Computed properties of Sr4GeSeBr2 (P2/m)

This crystal was built from Sr4GeSeI2 (P2/m) by replacing I by Br.

r2SCAN: meta-GGA DFT (VASP), gave the structure
HSE06: hybrid DFT (VASP), at the r2SCAN geometry
PBEsol: plane-wave DFT (GPAW), relaxed for itself
PET-OMAD-S: machine-learned potential, relaxed for itself

Computing times, on virtual CPUs of a shared Intel Xeon server
Method | k-points | One run
r2SCAN (VASP) | 4×6×4 | not given
PBEsol (GPAW) | 4×6×4 | 3 min on 2 CPUs
r2SCAN+D3(BJ) (VASP) | 4×6×4 | not given
TASK (VASP) | 4×6×4 | not given
PBE0 (VASP) | 2×3×2 | not given
HSE06 (VASP) | 2×3×2 | not given
PET-OMAD-S | n/a | under 1 s on 1 CPU
One run is the wall time to compute the 8-atom cell from scratch, at fixed geometry with those k-points, plus any analysis of its bands, orbitals and charges, which differs between methods.

The formation energy's elemental references include the Br2 molecule. Optical values are for the mean permittivity over polarisations, from direct transitions, broadened by 0.1 eV or more, and lack excitons, local fields and phonons. They have a k-mesh of their own (6×10×6), which can leave them a few per cent off. For HSE06 they come from the transitions of r2SCAN, all moved by the difference between the direct gaps, which can jump by a few tenths of an eV where that gap changes its k-point or its bands. The onset of absorption is not the band gap. In tests on known crystals, it was typically 23% too low in PBEsol and 8% too low in r2SCAN, but 9% too high with the hybrid HSE06. In tests on known crystals, the index and extinction at 193 nm were typically 0.1 off, and at times 0.6. A method whose gap is too narrow can find absorption in a crystal that is really transparent at that wavelength.

Property | r2SCAN | HSE06 | PBEsol | PET-OMAD-S
Band gap (eV) | 0.27 | 0.49 | 0.00 | n/a
Formation energy (eV/atom) | −1.785 | n/a | −1.570 | −1.563
Volume per atom (Å³) | 33.75 | n/a | 32.37 | 32.37
Onset of strong absorption (10 per μm), in eV | 1.50 | 1.60 | n/a | n/a
Reflectance at 589 nm (%) | 22.9 | 22.9 | 27.5 | n/a
Refractive index at 589 nm | 2.54 | 2.59 | 2.70 | n/a
Extinction coefficient at 193 nm | 0.98 | 0.93 | 1.18 | n/a
Bulk modulus (GPa) | n/a | n/a | 26 | 23
Shear modulus (GPa) | n/a | n/a | 16 | 15

The r2SCAN gap is so narrow that the bands may be crossed or inverted. PBE0 typically makes a semiconductor's gap 0.5 eV too wide. The hybrid PBE0 in the program VASP disagrees on the band gap, giving 1.13 eV. TASK in the program VASP disagrees on the band gap, giving 1.05 eV.

At 0 K, PBEsol finds no imaginary vibration at the zone centre.

Monoclinic, P2/m (No. 10), with a = 7.900 Å, b = 4.592 Å, c = 7.901 Å, β = 109.6°
Ge 1a (0, 0, 0)
Se 1f (0, 1/2, 1/2)
Sr 2m (0.215, 0, 0.751), 2n (0.216, 1/2, 0.228)
Br 1e (1/2, 1/2, 0), 1g (1/2, 0, 1/2)